Relaxed structures: Zn5Se2Te3

One point defect at a time was put into Zn5Se2Te3: Zn vacancy (site 1 of 5); Te-on-Se antisite (site 1 of 2). The perfect cell has 30 atoms. Its lattice was held, and the atoms relaxed.

Zn5Se2Te3 (Cm), relaxed in PBEsol (VASP):
{"group": "Cm", "cell": {"a": 7.235, "b": 4.177, "c": 17.177, "beta": 98.07}, "sites": [["Se", "2a", 0.0528, 0.5, 0.6578], ["Se", "2a", 0.4478, 0.5, 0.8437], ["Te", "2a", 0.1529, 0, 0.4587], ["Te", "2a", 0.2497, 0.5, 0.2493], ["Te", "2a", 0.3467, 0, 0.0401], ["Zn", "2a", 0.0048, 0.5, 0.5144], ["Zn", "2a", 0.1016, 0, 0.305], ["Zn", "2a", 0.1986, 0.5, 0.0957], ["Zn", "2a", 0.2951, 0, 0.8857], ["Zn", "2a", 0.4, 0.5, 0.6996]]}

A neutral Zn vacancy (site 1 of 5) in Zn5Se2Te3 (Cm), 30-atom cell, relaxed in PBEsol (VASP):
29
Lattice="0 7.2353 0 -6.266 -3.6177 0 2.0887 1.2059 17.0073" pbc="T T T"
Zn -2.085 1.211 2.092
Zn 0.006 4.824 2.092
Se -4.173 0.011 2.56
Se -0.011 -0.007 2.561
Se -2.077 3.616 2.56
Zn -4.178 0.001 4.968
Zn -0.007 -0.004 4.968
Zn -2.088 3.617 4.968
Se -2.097 -1.211 5.781
Se -4.179 2.417 5.772
Se 0.003 2.408 5.772
Zn -2.091 -1.207 8.206
Zn -4.178 2.41 8.195
Zn -0.002 2.412 8.195
Te -4.183 -2.415 9.204
Te -2.091 1.208 9.203
Te 0.001 4.821 9.203
Zn -4.182 -2.415 11.832
Zn -2.089 1.212 11.831
Zn 0.005 4.821 11.831
Te -4.168 -0.006 12.81
Te -0.01 -0.006 12.81
Te -2.089 3.629 12.81
Zn -4.104 -0.04 15.47
Zn -0.07 -0.04 15.468
Zn -2.087 3.702 15.47
Te -4.176 2.413 16.344
Te 0.002 2.413 16.344
Te -2.087 -1.205 16.601

A neutral Te-on-Se antisite (site 1 of 2) in Zn5Se2Te3 (Cm), 30-atom cell, relaxed in PBEsol (VASP):
30
Lattice="0 7.2353 0 -6.266 -3.6177 0 2.0887 1.2059 17.0073" pbc="T T T"
Zn -4.282 -2.351 1.894
Zn -2.088 1.085 1.894
Zn 0.104 4.884 1.893
Te -2.089 3.618 2.641
Se -4.177 0 2.67
Se 0 0 2.67
Zn -4.178 0 5.127
Zn 0 0 5.127
Zn -2.089 3.617 5.227
Se -2.09 -1.189 5.854
Se -4.191 2.404 5.854
Se 0.014 2.403 5.854
Zn -2.092 -1.191 8.286
Zn -4.186 2.407 8.286
Zn 0.012 2.402 8.286
Te -2.089 1.215 9.224
Te -4.169 4.819 9.224
Te -0.008 4.819 9.208
Zn -2.09 1.208 11.828
Zn -4.176 4.822 11.828
Zn -0.003 4.822 11.807
Te -4.184 0.003 12.75
Te -2.084 3.621 12.758
Te -0.001 7.228 12.75
Zn -4.185 0.006 15.353
Zn -2.078 3.624 15.359
Zn 0.001 7.225 15.353
Te -2.103 -1.195 16.287
Te -4.162 2.421 16.287
Te 0.002 2.394 16.287
